Relaxed structures: Na7Ag5Sb4O16

In Na7Ag5Sb4O16, every Na atom was replaced by K or Au. Each began in the structure of Na7Ag5Sb4O16, and the atoms and the lattice relaxed within its symmetry.

Na7Ag5Sb4O16 (P2), relaxed in r2SCAN:
{"group": "P2", "cell": {"a": 6.803, "b": 6.986, "c": 8.801, "beta": 90.06}, "sites": [["Ag", "1b", 0, 0.237, 0.5], ["Ag", "2e", 0.1723, 0.9993, 0.7417], ["Ag", "2e", 0.2575, 0.0061, 0.2542], ["Na", "1a", 0, 0.2599, 0], ["Na", "1a", 0, 0.7815, 0], ["Na", "1b", 0, 0.7396, 0.5], ["Na", "1c", 0.5, 0.7851, 0], ["Na", "1d", 0.5, 0.2148, 0.5], ["Na", "2e", 0.2236, 0.4998, 0.2511], ["O", "2e", 0.0633, 0.3041, 0.7389], ["O", "2e", 0.0643, 0.6949, 0.7627], ["O", "2e", 0.2907, 0.0714, 0.0169], ["O", "2e", 0.2924, 0.4821, 0.9815], ["O", "2e", 0.2933, 0.9223, 0.4854], ["O", "2e", 0.2949, 0.5148, 0.5202], ["O", "2e", 0.4839, 0.2988, 0.7714], ["O", "2e", 0.4871, 0.6984, 0.7304], ["Sb", "1c", 0.5, 0.2655, 0], ["Sb", "1d", 0.5, 0.7292, 0.5], ["Sb", "2e", 0.2678, 0.5016, 0.7509]]}

Ag5Au7Sb4O16 (P2), unstable to distortion according to a learned potential, relaxed in PBEsol:
{"group": "P2", "cell": {"a": 6.667, "b": 6.987, "c": 9.96, "beta": 96.53}, "sites": [["Ag", "1b", 0, 0.7, 0.5], ["Ag", "2e", 0.1737, 0.9595, 0.2711], ["Ag", "2e", 0.2545, 0.9125, 0.7027], ["Au", "1a", 0, 0.2704, 0], ["Au", "1a", 0, 0.8908, 0], ["Au", "1b", 0, 0.1231, 0.5], ["Au", "1c", 0.5, 0.2061, 0], ["Au", "1d", 0.5, 0.8153, 0.5], ["Au", "2e", 0.1908, 0.5046, 0.7315], ["O", "2e", 0.0412, 0.6578, 0.2133], ["O", "2e", 0.1404, 0.2625, 0.1933], ["O", "2e", 0.2893, 0.9241, 0.944], ["O", "2e", 0.2968, 0.528, 0.4305], ["O", "2e", 0.3002, 0.1121, 0.4814], ["O", "2e", 0.3109, 0.5044, 0.021], ["O", "2e", 0.4457, 0.3548, 0.7007], ["O", "2e", 0.4481, 0.746, 0.2019], ["Sb", "1c", 0.5, 0.7299, 0], ["Sb", "1d", 0.5, 0.3261, 0.5], ["Sb", "2e", 0.2905, 0.5029, 0.2235]]}
